Relaxed structures: Mg12InSn3

One point defect at a time was put into Mg12InSn3: Sn-on-Mg antisite (site 3 of 5); Mg vacancy (site 5 of 5). The perfect cell has 32 atoms. Its lattice was held, and the atoms relaxed.

Mg12InSn3 (P4/mmm), relaxed in r2SCAN:
{"group": "P4/mmm", "cell": {"a": 4.458, "c": 17.83}, "sites": [["In", "1c", 0.5, 0.5, 0], ["Mg", "1a", 0, 0, 0], ["Mg", "1b", 0, 0, 0.5], ["Mg", "2g", 0, 0, 0.2505], ["Mg", "4i", 0, 0.5, 0.1249], ["Mg", "4i", 0, 0.5, 0.3753], ["Sn", "1d", 0.5, 0.5, 0.5], ["Sn", "2h", 0.5, 0.5, 0.2504]]}

Mg12InSn3 (P4/mmm), relaxed in PBEsol:
{"group": "P4/mmm", "cell": {"a": 4.452, "c": 17.788}, "sites": [["In", "1c", 0.5, 0.5, 0], ["Mg", "1a", 0, 0, 0], ["Mg", "1b", 0, 0, 0.5], ["Mg", "2g", 0, 0, 0.2502], ["Mg", "4i", 0, 0.5, 0.1249], ["Mg", "4i", 0, 0.5, 0.3751], ["Sn", "1d", 0.5, 0.5, 0.5], ["Sn", "2h", 0.5, 0.5, 0.2503]]}

A neutral Sn-on-Mg antisite (site 3 of 5) in Mg12InSn3 (P4/mmm), 32-atom cell, relaxed in r2SCAN:
{"group": "I4mm", "cell": {"a": 6.304, "c": 35.661}, "sites": [["In", "4b", 0, 0.5, 0.4996], ["Mg", "2a", 0, 0, 0.251], ["Mg", "2a", 0, 0, 0.3749], ["Mg", "2a", 0, 0, 0.499], ["Mg", "2a", 0, 0, 0.6253], ["Mg", "2a", 0, 0, 0.7509], ["Mg", "2a", 0, 0, 0.8747], ["Mg", "2a", 0, 0, 0.999], ["Mg", "8c", 0.2487, 0.2487, 0.5615], ["Mg", "8c", 0.2489, 0.2489, 0.6886], ["Mg", "8c", 0.2498, 0.2498, 0.4371], ["Mg", "8c", 0.2499, 0.2499, 0.8128], ["Sn", "2a", 0, 0, 0.125], ["Sn", "4b", 0, 0.5, 0.1252], ["Sn", "4b", 0, 0.5, 0.2504], ["Sn", "4b", 0, 0.5, 0.3748]]}

A neutral Sn-on-Mg antisite (site 3 of 5) in Mg12InSn3 (P4/mmm), 32-atom cell, relaxed in PBEsol:
{"group": "I4mm", "cell": {"a": 6.295, "c": 35.575}, "sites": [["In", "4b", 0, 0.5, 0.4996], ["Mg", "2a", 0, 0, 0.2509], ["Mg", "2a", 0, 0, 0.375], ["Mg", "2a", 0, 0, 0.499], ["Mg", "2a", 0, 0, 0.6254], ["Mg", "2a", 0, 0, 0.7509], ["Mg", "2a", 0, 0, 0.8747], ["Mg", "2a", 0, 0, 0.9991], ["Mg", "8c", 0.2488, 0.2488, 0.5616], ["Mg", "8c", 0.2489, 0.2489, 0.6885], ["Mg", "8c", 0.2498, 0.2498, 0.437], ["Mg", "8c", 0.2499, 0.2499, 0.8128], ["Sn", "2a", 0, 0, 0.125], ["Sn", "4b", 0, 0.5, 0.1251], ["Sn", "4b", 0, 0.5, 0.2504], ["Sn", "4b", 0, 0.5, 0.3748]]}

A neutral Mg vacancy (site 5 of 5) in Mg12InSn3 (P4/mmm), 32-atom cell, relaxed in r2SCAN:
31
Lattice="-4.4576 4.4576 0 -4.4576 -4.4576 0 0 4.4576 17.8304" pbc="T T T"
Mg -4.458 0.018 0.028
In -6.685 2.229 0.018
In -2.23 2.229 0.018
Mg -4.458 4.439 0.028
Mg -4.458 -2.229 2.239
Mg -6.686 0 2.272
Mg -2.229 0 2.272
Mg -4.458 2.229 2.33
Mg -4.458 -0.115 4.546
Sn -6.665 2.229 4.461
Sn -2.25 2.229 4.461
Mg -4.458 4.573 4.546
Mg -6.686 0 6.683
Mg -2.229 0 6.683
Mg -4.458 2.229 6.68
Mg -4.458 -0.113 8.826
Mg -4.458 4.571 8.826
Sn -6.666 2.229 8.908
Sn -2.25 2.229 8.908
Mg -4.458 2.229 11.044
Mg -6.686 4.458 11.099
Mg -2.229 4.458 11.099
Mg -4.458 6.686 11.131
Mg -4.458 0.018 13.344
Mg -4.458 4.44 13.344
Sn -6.682 2.229 13.358
Sn -2.233 2.229 13.358
Mg -4.458 2.229 15.621
Mg -6.686 4.458 15.607
Mg -2.229 4.458 15.607
Mg -4.458 6.686 15.593

A neutral Mg vacancy (site 5 of 5) in Mg12InSn3 (P4/mmm), 32-atom cell, relaxed in PBEsol:
31
Lattice="-4.4516 4.4516 0 -4.4516 -4.4516 0 0 4.4516 17.7875" pbc="T T T"
Mg -4.452 0.019 0.029
In -6.677 2.226 0.019
In -2.227 2.226 0.019
Mg -4.452 4.432 0.029
Mg -4.452 -2.226 2.233
Mg -6.677 0 2.269
Mg -2.226 0 2.269
Mg -4.452 2.226 2.325
Mg -4.452 -0.119 4.541
Sn -6.656 2.226 4.456
Sn -2.248 2.226 4.456
Mg -4.452 4.571 4.541
Mg -6.677 0 6.665
Mg -2.226 0 6.665
Mg -4.452 2.226 6.663
Mg -4.452 -0.119 8.796
Mg -4.452 4.571 8.796
Sn -6.656 2.226 8.881
Sn -2.247 2.226 8.881
Mg -4.452 2.226 11.018
Mg -6.677 4.452 11.072
Mg -2.226 4.452 11.072
Mg -4.452 6.677 11.107
Mg -4.452 0.019 13.312
Sn -6.674 2.226 13.326
Sn -2.23 2.226 13.326
Mg -4.452 4.433 13.312
Mg -4.452 2.226 15.584
Mg -6.677 4.452 15.57
Mg -2.226 4.452 15.57
Mg -4.452 6.677 15.555
